Relaxed structures: Ga4AlN2As3

Biaxial strain was applied to Ga4AlN2As3 in the (0001) plane. Positive strain is tensile. Indices refer to the conventional cell of the ordered crystal (R3m). The atoms and the rest of the lattice relaxed, so that the only stress is the imposed one.

Ga4AlN2As3 (R3m), relaxed in LDA (CP2K):
{"group": "R3m", "cell": {"a": 3.654, "c": 45.328}, "sites": [["Al", "3a", 0, 0, 0.3902], ["As", "3a", 0, 0, 0.1543], ["As", "3a", 0, 0, 0.7462], ["As", "3a", 0, 0, 0.951], ["Ga", "3a", 0, 0, 0.0044], ["Ga", "3a", 0, 0, 0.2081], ["Ga", "3a", 0, 0, 0.5952], ["Ga", "3a", 0, 0, 0.7989], ["N", "3a", 0, 0, 0.3492], ["N", "3a", 0, 0, 0.5525]]}

Ga4AlN2As3 (R3m), -0.5% biaxial strain in the (0001) plane, relaxed in r2SCAN (our DFT code):
{"group": "R3m", "cell": {"a": 3.675, "c": 45.594}, "sites": [["Al", "3a", 0, 0, 0.6097], ["As", "3a", 0, 0, 0.0492], ["As", "3a", 0, 0, 0.2536], ["As", "3a", 0, 0, 0.8457], ["Ga", "3a", 0, 0, 0.201], ["Ga", "3a", 0, 0, 0.4047], ["Ga", "3a", 0, 0, 0.7921], ["Ga", "3a", 0, 0, 0.9959], ["N", "3a", 0, 0, 0.4474], ["N", "3a", 0, 0, 0.6507]]}

Ga4AlN2As3 (R3m), -0.5% biaxial strain in the (0001) plane, relaxed in PBEsol (our DFT code):
{"group": "R3m", "cell": {"a": 3.66, "c": 45.763}, "sites": [["Al", "3a", 0, 0, 0.6101], ["As", "3a", 0, 0, 0.049], ["As", "3a", 0, 0, 0.2534], ["As", "3a", 0, 0, 0.8454], ["Ga", "3a", 0, 0, 0.2011], ["Ga", "3a", 0, 0, 0.4049], ["Ga", "3a", 0, 0, 0.7918], ["Ga", "3a", 0, 0, 0.9958], ["N", "3a", 0, 0, 0.4475], ["N", "3a", 0, 0, 0.651]]}

Ga4AlN2As3 (R3m), -0.5% biaxial strain in the (0001) plane, relaxed in HSE06 (our DFT code):
{"group": "R3m", "cell": {"a": 3.676, "c": 45.654}, "sites": [["Al", "3a", 0, 0, 0.3903], ["As", "3a", 0, 0, 0.1543], ["As", "3a", 0, 0, 0.7462], ["As", "3a", 0, 0, 0.9509], ["Ga", "3a", 0, 0, 0.0042], ["Ga", "3a", 0, 0, 0.2079], ["Ga", "3a", 0, 0, 0.5953], ["Ga", "3a", 0, 0, 0.799], ["N", "3a", 0, 0, 0.3493], ["N", "3a", 0, 0, 0.5527]]}

Ga4AlN2As3 (R3m), -0.5% biaxial strain in the (0001) plane, relaxed in LDA (CP2K):
{"group": "R3m", "cell": {"a": 3.636, "c": 45.444}, "sites": [["Al", "3a", 0, 0, 0.6099], ["As", "3a", 0, 0, 0.0489], ["As", "3a", 0, 0, 0.2537], ["As", "3a", 0, 0, 0.8456], ["Ga", "3a", 0, 0, 0.2012], ["Ga", "3a", 0, 0, 0.4048], ["Ga", "3a", 0, 0, 0.7919], ["Ga", "3a", 0, 0, 0.9957], ["N", "3a", 0, 0, 0.4475], ["N", "3a", 0, 0, 0.6508]]}

Ga4AlN2As3 (R3m), +0.5% biaxial strain in the (0001) plane, relaxed in r2SCAN (our DFT code):
{"group": "R3m", "cell": {"a": 3.712, "c": 45.376}, "sites": [["Al", "3a", 0, 0, 0.3905], ["As", "3a", 0, 0, 0.1541], ["As", "3a", 0, 0, 0.7462], ["As", "3a", 0, 0, 0.9506], ["Ga", "3a", 0, 0, 0.0041], ["Ga", "3a", 0, 0, 0.2079], ["Ga", "3a", 0, 0, 0.5955], ["Ga", "3a", 0, 0, 0.7992], ["N", "3a", 0, 0, 0.3493], ["N", "3a", 0, 0, 0.5526]]}

Ga4AlN2As3 (R3m), +0.5% biaxial strain in the (0001) plane, relaxed in PBEsol (our DFT code):
{"group": "R3m", "cell": {"a": 3.696, "c": 45.528}, "sites": [["Al", "3a", 0, 0, 0.6099], ["As", "3a", 0, 0, 0.0492], ["As", "3a", 0, 0, 0.2536], ["As", "3a", 0, 0, 0.8456], ["Ga", "3a", 0, 0, 0.2009], ["Ga", "3a", 0, 0, 0.4048], ["Ga", "3a", 0, 0, 0.7918], ["Ga", "3a", 0, 0, 0.9958], ["N", "3a", 0, 0, 0.4475], ["N", "3a", 0, 0, 0.651]]}

Ga4AlN2As3 (R3m), +0.5% biaxial strain in the (0001) plane, relaxed in HSE06 (our DFT code):
{"group": "R3m", "cell": {"a": 3.712, "c": 45.43}, "sites": [["Al", "3a", 0, 0, 0.6095], ["As", "3a", 0, 0, 0.0493], ["As", "3a", 0, 0, 0.2539], ["As", "3a", 0, 0, 0.8459], ["Ga", "3a", 0, 0, 0.2008], ["Ga", "3a", 0, 0, 0.4045], ["Ga", "3a", 0, 0, 0.7921], ["Ga", "3a", 0, 0, 0.9958], ["N", "3a", 0, 0, 0.4473], ["N", "3a", 0, 0, 0.6507]]}

Ga4AlN2As3 (R3m), +0.5% biaxial strain in the (0001) plane, relaxed in LDA (CP2K):
{"group": "R3m", "cell": {"a": 3.673, "c": 45.211}, "sites": [["Al", "3a", 0, 0, 0.3903], ["As", "3a", 0, 0, 0.1542], ["As", "3a", 0, 0, 0.7462], ["As", "3a", 0, 0, 0.9509], ["Ga", "3a", 0, 0, 0.0044], ["Ga", "3a", 0, 0, 0.2081], ["Ga", "3a", 0, 0, 0.5953], ["Ga", "3a", 0, 0, 0.799], ["N", "3a", 0, 0, 0.3492], ["N", "3a", 0, 0, 0.5525]]}

Ga4AlN2As3 (R3m), +1% biaxial strain in the (0001) plane, relaxed in r2SCAN (our DFT code):
{"group": "R3m", "cell": {"a": 3.73, "c": 45.269}, "sites": [["Al", "3a", 0, 0, 0.6094], ["As", "3a", 0, 0, 0.0495], ["As", "3a", 0, 0, 0.2539], ["As", "3a", 0, 0, 0.8461], ["Ga", "3a", 0, 0, 0.2007], ["Ga", "3a", 0, 0, 0.4045], ["Ga", "3a", 0, 0, 0.7921], ["Ga", "3a", 0, 0, 0.9959], ["N", "3a", 0, 0, 0.4474], ["N", "3a", 0, 0, 0.6507]]}

Ga4AlN2As3 (R3m), +1% biaxial strain in the (0001) plane, relaxed in PBEsol (our DFT code):
{"group": "R3m", "cell": {"a": 3.715, "c": 45.412}, "sites": [["Al", "3a", 0, 0, 0.6098], ["As", "3a", 0, 0, 0.0493], ["As", "3a", 0, 0, 0.2537], ["As", "3a", 0, 0, 0.8457], ["Ga", "3a", 0, 0, 0.2008], ["Ga", "3a", 0, 0, 0.4047], ["Ga", "3a", 0, 0, 0.7918], ["Ga", "3a", 0, 0, 0.9957], ["N", "3a", 0, 0, 0.4475], ["N", "3a", 0, 0, 0.651]]}

Ga4AlN2As3 (R3m), +1% biaxial strain in the (0001) plane, relaxed in HSE06 (our DFT code):
{"group": "R3m", "cell": {"a": 3.731, "c": 45.321}, "sites": [["Al", "3a", 0, 0, 0.6095], ["As", "3a", 0, 0, 0.0494], ["As", "3a", 0, 0, 0.254], ["As", "3a", 0, 0, 0.846], ["Ga", "3a", 0, 0, 0.2007], ["Ga", "3a", 0, 0, 0.4044], ["Ga", "3a", 0, 0, 0.7921], ["Ga", "3a", 0, 0, 0.9958], ["N", "3a", 0, 0, 0.4474], ["N", "3a", 0, 0, 0.6507]]}

Ga4AlN2As3 (R3m), +1% biaxial strain in the (0001) plane, relaxed in LDA (CP2K):
{"group": "R3m", "cell": {"a": 3.691, "c": 45.096}, "sites": [["Al", "3a", 0, 0, 0.3904], ["As", "3a", 0, 0, 0.1541], ["As", "3a", 0, 0, 0.7461], ["As", "3a", 0, 0, 0.9508], ["Ga", "3a", 0, 0, 0.0044], ["Ga", "3a", 0, 0, 0.2081], ["Ga", "3a", 0, 0, 0.5954], ["Ga", "3a", 0, 0, 0.7991], ["N", "3a", 0, 0, 0.3492], ["N", "3a", 0, 0, 0.5525]]}

Ga4AlN2As3 (R3m), +1% biaxial strain in the (0001) plane, other dimensions held, relaxed in r2SCAN (our DFT code):
{"group": "R3m", "cell": {"a": 3.73, "c": 45.487}, "sites": [["Al", "3a", 0, 0, 0.6094], ["As", "3a", 0, 0, 0.0495], ["As", "3a", 0, 0, 0.2538], ["As", "3a", 0, 0, 0.846], ["Ga", "3a", 0, 0, 0.2007], ["Ga", "3a", 0, 0, 0.4045], ["Ga", "3a", 0, 0, 0.7921], ["Ga", "3a", 0, 0, 0.9959], ["N", "3a", 0, 0, 0.4473], ["N", "3a", 0, 0, 0.6506]]}

Ga4AlN2As3 (R3m), +1% biaxial strain in the (0001) plane, other dimensions held, relaxed in PBEsol (our DFT code):
{"group": "R3m", "cell": {"a": 3.715, "c": 45.645}, "sites": [["Al", "3a", 0, 0, 0.6098], ["As", "3a", 0, 0, 0.0493], ["As", "3a", 0, 0, 0.2537], ["As", "3a", 0, 0, 0.8457], ["Ga", "3a", 0, 0, 0.2008], ["Ga", "3a", 0, 0, 0.4047], ["Ga", "3a", 0, 0, 0.7918], ["Ga", "3a", 0, 0, 0.9958], ["N", "3a", 0, 0, 0.4474], ["N", "3a", 0, 0, 0.6509]]}

Ga4AlN2As3 (R3m), +1% biaxial strain in the (0001) plane, other dimensions held, relaxed in HSE06 (our DFT code):
{"group": "R3m", "cell": {"a": 3.731, "c": 45.541}, "sites": [["Al", "3a", 0, 0, 0.6095], ["As", "3a", 0, 0, 0.0494], ["As", "3a", 0, 0, 0.254], ["As", "3a", 0, 0, 0.846], ["Ga", "3a", 0, 0, 0.2008], ["Ga", "3a", 0, 0, 0.4045], ["Ga", "3a", 0, 0, 0.7922], ["Ga", "3a", 0, 0, 0.9958], ["N", "3a", 0, 0, 0.4473], ["N", "3a", 0, 0, 0.6506]]}

Ga4AlN2As3 (R3m), +1% biaxial strain in the (0001) plane, other dimensions held, relaxed in LDA (CP2K):
{"group": "R3m", "cell": {"a": 3.691, "c": 45.326}, "sites": [["Al", "3a", 0, 0, 0.3903], ["As", "3a", 0, 0, 0.1541], ["As", "3a", 0, 0, 0.7461], ["As", "3a", 0, 0, 0.9508], ["Ga", "3a", 0, 0, 0.0044], ["Ga", "3a", 0, 0, 0.208], ["Ga", "3a", 0, 0, 0.5954], ["Ga", "3a", 0, 0, 0.7991], ["N", "3a", 0, 0, 0.3493], ["N", "3a", 0, 0, 0.5525]]}
